Relaxed structures: Sr2Pt3Al4Ge

In Sr2Pt3Al4Ge, one Ge atom in 4 was replaced by Ga, In or Pb. All runs used one cell of 40 atoms, in which the atoms and the lattice relaxed.

Sr2Pt3Al4Ge (P-4m2), relaxed in r2SCAN:
{"group": "P-4m2", "cell": {"a": 4.373, "c": 10.448}, "sites": [["Al", "1c", 0.5, 0.5, 0.5], ["Al", "1d", 0, 0, 0.5], ["Al", "2g", 0, 0.5, 0.8671], ["Ge", "1b", 0.5, 0.5, 0], ["Pt", "1a", 0, 0, 0], ["Pt", "2g", 0, 0.5, 0.6249], ["Sr", "2g", 0, 0.5, 0.2466]]}

Sr2Pt3Al4Ge (P-4m2), relaxed in PBEsol:
{"group": "P-4m2", "cell": {"a": 4.335, "c": 10.454}, "sites": [["Al", "1c", 0.5, 0.5, 0.5], ["Al", "1d", 0, 0, 0.5], ["Al", "2g", 0, 0.5, 0.8659], ["Ge", "1b", 0.5, 0.5, 0], ["Pt", "1a", 0, 0, 0], ["Pt", "2g", 0, 0.5, 0.6256], ["Sr", "2g", 0, 0.5, 0.247]]}

Sr2Pt3Al4Ge (P-4m2), relaxed in HSE06:
{"group": "P-4m2", "cell": {"a": 4.37, "c": 10.469}, "sites": [["Al", "1c", 0.5, 0.5, 0.5], ["Al", "1d", 0, 0, 0.5], ["Al", "2g", 0, 0.5, 0.866], ["Ge", "1b", 0.5, 0.5, 0], ["Pt", "1a", 0, 0, 0], ["Pt", "2g", 0, 0.5, 0.6243], ["Sr", "2g", 0, 0.5, 0.2467]]}

Ga substituting for Ge in Sr2Pt3Al4Ge (P-4m2), 1 in 4, relaxed in r2SCAN:
{"group": "I-4m2", "cell": {"a": 8.761, "c": 20.844}, "sites": [["Al", "2c", 0, 0.5, 0.25], ["Al", "2d", 0, 0.5, 0.75], ["Al", "4e", 0, 0, 0.2507], ["Al", "8h", 0.2494, 0.2506, 0.75], ["Al", "8i", 0, 0.2492, 0.0672], ["Al", "8i", 0, 0.251, 0.565], ["Ga", "2a", 0, 0, 0], ["Ge", "2b", 0, 0, 0.5], ["Ge", "4f", 0, 0.5, 0.0014], ["Pt", "8g", 0.246, 0.246, 0], ["Pt", "8i", 0, 0.2503, 0.6869], ["Pt", "8i", 0, 0.2503, 0.1883], ["Sr", "8i", 0, 0.2494, 0.3774], ["Sr", "8i", 0, 0.2512, 0.8765]]}

Ga substituting for Ge in Sr2Pt3Al4Ge (P-4m2), 1 in 4, relaxed in PBEsol:
{"group": "I-4m2", "cell": {"a": 8.693, "c": 20.82}, "sites": [["Al", "2c", 0, 0.5, 0.25], ["Al", "2d", 0, 0.5, 0.75], ["Al", "4e", 0, 0, 0.2507], ["Al", "8h", 0.2494, 0.2506, 0.75], ["Al", "8i", 0, 0.249, 0.0677], ["Al", "8i", 0, 0.2509, 0.5656], ["Ga", "2a", 0, 0, 0], ["Ge", "2b", 0, 0, 0.5], ["Ge", "4f", 0, 0.5, 0.0014], ["Pt", "8g", 0.2464, 0.2464, 0], ["Pt", "8i", 0, 0.2502, 0.188], ["Pt", "8i", 0, 0.2504, 0.6866], ["Sr", "8i", 0, 0.2495, 0.3773], ["Sr", "8i", 0, 0.2513, 0.8764]]}

Ga substituting for Ge in Sr2Pt3Al4Ge (P-4m2), 1 in 4, relaxed in HSE06:
{"group": "I-4m2", "cell": {"a": 8.772, "c": 20.821}, "sites": [["Al", "2c", 0, 0.5, 0.25], ["Al", "2d", 0, 0.5, 0.75], ["Al", "4e", 0, 0, 0.2508], ["Al", "8h", 0.2494, 0.2506, 0.75], ["Al", "8i", 0, 0.2495, 0.0677], ["Al", "8i", 0, 0.2511, 0.5654], ["Ga", "2a", 0, 0, 0], ["Ge", "2b", 0, 0, 0.5], ["Ge", "4f", 0, 0.5, 0.0014], ["Pt", "8g", 0.2461, 0.2461, 0], ["Pt", "8i", 0, 0.2503, 0.6873], ["Pt", "8i", 0, 0.2505, 0.1888], ["Sr", "8i", 0, 0.2493, 0.3776], ["Sr", "8i", 0, 0.2513, 0.8766]]}

In substituting for Ge in Sr2Pt3Al4Ge (P-4m2), 1 in 4, relaxed in r2SCAN:
{"group": "I-4m2", "cell": {"a": 8.792, "c": 20.887}, "sites": [["Al", "2c", 0, 0.5, 0.25], ["Al", "2d", 0, 0.5, 0.75], ["Al", "4e", 0, 0, 0.2512], ["Al", "8h", 0.2489, 0.2511, 0.75], ["Al", "8i", 0, 0.2511, 0.5639], ["Al", "8i", 0, 0.2587, 0.0702], ["Ge", "2b", 0, 0, 0.5], ["Ge", "4f", 0, 0.5, 0.0014], ["In", "2a", 0, 0, 0], ["Pt", "8g", 0.2439, 0.2439, 0], ["Pt", "8i", 0, 0.2505, 0.1897], ["Pt", "8i", 0, 0.251, 0.6865], ["Sr", "8i", 0, 0.2454, 0.3771], ["Sr", "8i", 0, 0.2537, 0.8751]]}

In substituting for Ge in Sr2Pt3Al4Ge (P-4m2), 1 in 4, relaxed in PBEsol:
{"group": "I-4m2", "cell": {"a": 8.723, "c": 20.862}, "sites": [["Al", "2c", 0, 0.5, 0.25], ["Al", "2d", 0, 0.5, 0.75], ["Al", "4e", 0, 0, 0.2513], ["Al", "8h", 0.2488, 0.2512, 0.75], ["Al", "8i", 0, 0.2509, 0.5646], ["Al", "8i", 0, 0.2587, 0.0704], ["Ge", "2b", 0, 0, 0.5], ["Ge", "4f", 0, 0.5, 0.0011], ["In", "2a", 0, 0, 0], ["Pt", "8g", 0.2445, 0.2445, 0], ["Pt", "8i", 0, 0.2503, 0.1894], ["Pt", "8i", 0, 0.251, 0.6863], ["Sr", "8i", 0, 0.2456, 0.3771], ["Sr", "8i", 0, 0.2535, 0.875]]}

In substituting for Ge in Sr2Pt3Al4Ge (P-4m2), 1 in 4, relaxed in HSE06:
{"group": "I-4m2", "cell": {"a": 8.805, "c": 20.853}, "sites": [["Al", "2c", 0, 0.5, 0.25], ["Al", "2d", 0, 0.5, 0.75], ["Al", "4e", 0, 0, 0.2513], ["Al", "8h", 0.2489, 0.2511, 0.75], ["Al", "8i", 0, 0.2511, 0.5643], ["Al", "8i", 0, 0.2588, 0.0706], ["Ge", "2b", 0, 0, 0.5], ["Ge", "4f", 0, 0.5, 0.0013], ["In", "2a", 0, 0, 0], ["Pt", "8g", 0.2439, 0.2439, 0], ["Pt", "8i", 0, 0.2506, 0.1902], ["Pt", "8i", 0, 0.2511, 0.6869], ["Sr", "8i", 0, 0.2455, 0.3774], ["Sr", "8i", 0, 0.254, 0.8751]]}

Pb substituting for Ge in Sr2Pt3Al4Ge (P-4m2), 1 in 4, relaxed in r2SCAN:
{"group": "I-4m2", "cell": {"a": 8.793, "c": 20.965}, "sites": [["Al", "2c", 0, 0.5, 0.25], ["Al", "2d", 0, 0.5, 0.75], ["Al", "4e", 0, 0, 0.2505], ["Al", "8h", 0.2494, 0.2506, 0.75], ["Al", "8i", 0, 0.2505, 0.5658], ["Al", "8i", 0, 0.2635, 0.0704], ["Ge", "2b", 0, 0, 0.5], ["Ge", "4f", 0, 0.5, 0.5003], ["Pb", "2a", 0, 0, 0], ["Pt", "8g", 0.249, 0.249, 0.5], ["Pt", "8i", 0, 0.2508, 0.1894], ["Pt", "8i", 0, 0.251, 0.6874], ["Sr", "8i", 0, 0.2446, 0.376], ["Sr", "8i", 0, 0.252, 0.875]]}

Pb substituting for Ge in Sr2Pt3Al4Ge (P-4m2), 1 in 4, relaxed in PBEsol:
{"group": "I-4m2", "cell": {"a": 8.722, "c": 20.949}, "sites": [["Al", "2c", 0, 0.5, 0.25], ["Al", "2d", 0, 0.5, 0.75], ["Al", "4e", 0, 0, 0.2505], ["Al", "8h", 0.2493, 0.2507, 0.75], ["Al", "8i", 0, 0.2503, 0.5665], ["Al", "8i", 0, 0.2639, 0.0706], ["Ge", "2b", 0, 0, 0.5], ["Ge", "4f", 0, 0.5, 0.5008], ["Pb", "2a", 0, 0, 0], ["Pt", "8g", 0.2488, 0.2488, 0.5], ["Pt", "8i", 0, 0.2506, 0.189], ["Pt", "8i", 0, 0.2509, 0.6871], ["Sr", "8i", 0, 0.2447, 0.3759], ["Sr", "8i", 0, 0.2518, 0.8749]]}

Pb substituting for Ge in Sr2Pt3Al4Ge (P-4m2), 1 in 4, relaxed in HSE06:
{"group": "I-4m2", "cell": {"a": 8.799, "c": 20.949}, "sites": [["Al", "2c", 0, 0.5, 0.25], ["Al", "2d", 0, 0.5, 0.75], ["Al", "4e", 0, 0, 0.2506], ["Al", "8h", 0.2493, 0.2507, 0.75], ["Al", "8i", 0, 0.2504, 0.5662], ["Al", "8i", 0, 0.2633, 0.0709], ["Ge", "2b", 0, 0, 0.5], ["Ge", "4f", 0, 0.5, 0.5002], ["Pb", "2a", 0, 0, 0], ["Pt", "8g", 0.249, 0.249, 0.5], ["Pt", "8i", 0, 0.2507, 0.1899], ["Pt", "8i", 0, 0.2511, 0.6877], ["Sr", "8i", 0, 0.2447, 0.3761], ["Sr", "8i", 0, 0.2521, 0.875]]}
